Relaxed structures: MnGa2Se4

A uniaxial stress strained MnGa2Se4 along [001]. Positive strain is tensile. The atoms and the rest of the lattice relaxed, so that the only stress is the imposed one.

MnGa2Se4 (I-4), spin-polarized, relaxed in HSE06 (VASP):
{"group": "I-4", "cell": {"a": 5.744, "c": 10.853}, "sites": [["Ga", "2b", 0, 0, 0.5], ["Ga", "2d", 0, 0.5, 0.75], ["Mn", "2a", 0, 0, 0], ["Se", "8g", 0.2347, 0.243, 0.3663]]}

MnGa2Se4 (I-4), spin-polarized, relaxed in N12 (VASP):
{"group": "I-4", "cell": {"a": 5.62, "c": 10.824}, "sites": [["Ga", "2b", 0, 0, 0.5], ["Ga", "2d", 0, 0.5, 0.75], ["Mn", "2a", 0, 0, 0], ["Se", "8g", 0.2373, 0.2531, 0.368]]}

MnGa2Se4 (I-4), spin-polarized, relaxed in TPSS (VASP):
{"group": "I-4", "cell": {"a": 5.711, "c": 10.905}, "sites": [["Ga", "2b", 0, 0, 0.5], ["Ga", "2d", 0, 0.5, 0.75], ["Mn", "2a", 0, 0, 0], ["Se", "8g", 0.2339, 0.2506, 0.3662]]}

MnGa2Se4 (I-4), -0.5% uniaxial strain along [001], spin-polarized, relaxed in HSE06 (VASP):
{"group": "I-4", "cell": {"a": 5.756, "c": 10.799}, "sites": [["Ga", "2b", 0, 0, 0.5], ["Ga", "2d", 0, 0.5, 0.75], ["Mn", "2a", 0, 0, 0], ["Se", "8g", 0.2348, 0.2428, 0.3662]]}

MnGa2Se4 (I-4), -0.5% uniaxial strain along [001], spin-polarized, relaxed in PBEsol (GPAW):
{"group": "I-4", "cell": {"a": 5.602, "c": 10.788}, "sites": [["Ga", "2b", 0, 0, 0.5], ["Ga", "2d", 0, 0.5, 0.75], ["Mn", "2a", 0, 0, 0], ["Se", "8g", 0.2303, 0.2599, 0.3647]]}

MnGa2Se4 (I-4), -0.5% uniaxial strain along [001], spin-polarized, relaxed in r2SCAN (VASP):
{"group": "I-4", "cell": {"a": 5.713, "c": 10.797}, "sites": [["Ga", "2b", 0, 0, 0.5], ["Ga", "2d", 0, 0.5, 0.75], ["Mn", "2a", 0, 0, 0], ["Se", "8g", 0.2345, 0.2467, 0.3663]]}

MnGa2Se4 (I-4), -0.5% uniaxial strain along [001], spin-polarized, relaxed in TPSS (VASP):
{"group": "I-4", "cell": {"a": 5.722, "c": 10.848}, "sites": [["Ga", "2b", 0, 0, 0.5], ["Ga", "2d", 0, 0.5, 0.75], ["Mn", "2a", 0, 0, 0], ["Se", "8g", 0.2339, 0.2504, 0.366]]}

MnGa2Se4 (I-4), +0.5% uniaxial strain along [001], spin-polarized, relaxed in HSE06 (VASP):
{"group": "I-4", "cell": {"a": 5.733, "c": 10.908}, "sites": [["Ga", "2b", 0, 0, 0.5], ["Ga", "2d", 0, 0.5, 0.75], ["Mn", "2a", 0, 0, 0], ["Se", "8g", 0.2347, 0.2431, 0.3665]]}

MnGa2Se4 (I-4), +0.5% uniaxial strain along [001], spin-polarized, relaxed in PBEsol (GPAW):
{"group": "I-4", "cell": {"a": 5.58, "c": 10.897}, "sites": [["Ga", "2b", 0, 0, 0.5], ["Ga", "2d", 0, 0.5, 0.75], ["Mn", "2a", 0, 0, 0], ["Se", "8g", 0.2301, 0.2602, 0.365]]}

MnGa2Se4 (I-4), +0.5% uniaxial strain along [001], spin-polarized, relaxed in r2SCAN (VASP):
{"group": "I-4", "cell": {"a": 5.69, "c": 10.906}, "sites": [["Ga", "2b", 0, 0, 0.5], ["Ga", "2d", 0, 0.5, 0.75], ["Mn", "2a", 0, 0, 0], ["Se", "8g", 0.2343, 0.247, 0.3666]]}

MnGa2Se4 (I-4), +0.5% uniaxial strain along [001], spin-polarized, relaxed in TPSS (VASP):
{"group": "I-4", "cell": {"a": 5.7, "c": 10.957}, "sites": [["Ga", "2b", 0, 0, 0.5], ["Ga", "2d", 0, 0.5, 0.75], ["Mn", "2a", 0, 0, 0], ["Se", "8g", 0.2338, 0.2507, 0.3663]]}

MnGa2Se4 (I-4), +1% uniaxial strain along [001], spin-polarized, relaxed in HSE06 (VASP):
{"group": "I-4", "cell": {"a": 5.722, "c": 10.962}, "sites": [["Ga", "2b", 0, 0, 0.5], ["Ga", "2d", 0, 0.5, 0.75], ["Mn", "2a", 0, 0, 0], ["Se", "8g", 0.2346, 0.2433, 0.3666]]}

MnGa2Se4 (I-4), +1% uniaxial strain along [001], spin-polarized, relaxed in PBEsol (GPAW):
{"group": "I-4", "cell": {"a": 5.569, "c": 10.951}, "sites": [["Ga", "2b", 0, 0, 0.5], ["Ga", "2d", 0, 0.5, 0.75], ["Mn", "2a", 0, 0, 0], ["Se", "8g", 0.2301, 0.2603, 0.3651]]}

MnGa2Se4 (I-4), +1% uniaxial strain along [001], spin-polarized, relaxed in r2SCAN (VASP):
{"group": "I-4", "cell": {"a": 5.679, "c": 10.96}, "sites": [["Ga", "2b", 0, 0, 0.5], ["Ga", "2d", 0, 0.5, 0.75], ["Mn", "2a", 0, 0, 0], ["Se", "8g", 0.2343, 0.2471, 0.3667]]}

MnGa2Se4 (I-4), +1% uniaxial strain along [001], spin-polarized, relaxed in N12 (VASP):
{"group": "I-4", "cell": {"a": 5.598, "c": 10.933}, "sites": [["Ga", "2b", 0, 0, 0.5], ["Ga", "2d", 0, 0.5, 0.75], ["Mn", "2a", 0, 0, 0], ["Se", "8g", 0.2372, 0.2534, 0.3682]]}

MnGa2Se4 (I-4), +1% uniaxial strain along [001], spin-polarized, relaxed in TPSS (VASP):
{"group": "I-4", "cell": {"a": 5.689, "c": 11.012}, "sites": [["Ga", "2b", 0, 0, 0.5], ["Ga", "2d", 0, 0.5, 0.75], ["Mn", "2a", 0, 0, 0], ["Se", "8g", 0.2337, 0.2509, 0.3665]]}

MnGa2Se4 (I-4), +1% uniaxial strain along [001], other dimensions held, spin-polarized, relaxed in HSE06 (VASP):
{"group": "I-4", "cell": {"a": 5.745, "c": 10.962}, "sites": [["Ga", "2b", 0, 0, 0.5], ["Ga", "2d", 0, 0.5, 0.75], ["Mn", "2a", 0, 0, 0], ["Se", "8g", 0.2355, 0.2421, 0.367]]}

MnGa2Se4 (I-4), +1% uniaxial strain along [001], other dimensions held, spin-polarized, relaxed in PBEsol (GPAW):
{"group": "I-4", "cell": {"a": 5.591, "c": 10.951}, "sites": [["Ga", "2b", 0, 0, 0.5], ["Ga", "2d", 0, 0.5, 0.75], ["Mn", "2a", 0, 0, 0], ["Se", "8g", 0.231, 0.2591, 0.3655]]}

MnGa2Se4 (I-4), +1% uniaxial strain along [001], other dimensions held, spin-polarized, relaxed in r2SCAN (VASP):
{"group": "I-4", "cell": {"a": 5.702, "c": 10.96}, "sites": [["Ga", "2b", 0, 0, 0.5], ["Ga", "2d", 0, 0.5, 0.75], ["Mn", "2a", 0, 0, 0], ["Se", "8g", 0.2352, 0.246, 0.367]]}

MnGa2Se4 (I-4), +1% uniaxial strain along [001], other dimensions held, spin-polarized, relaxed in TPSS (VASP):
{"group": "I-4", "cell": {"a": 5.711, "c": 11.012}, "sites": [["Ga", "2b", 0, 0, 0.5], ["Ga", "2d", 0, 0.5, 0.75], ["Mn", "2a", 0, 0, 0], ["Se", "8g", 0.2347, 0.2497, 0.3668]]}
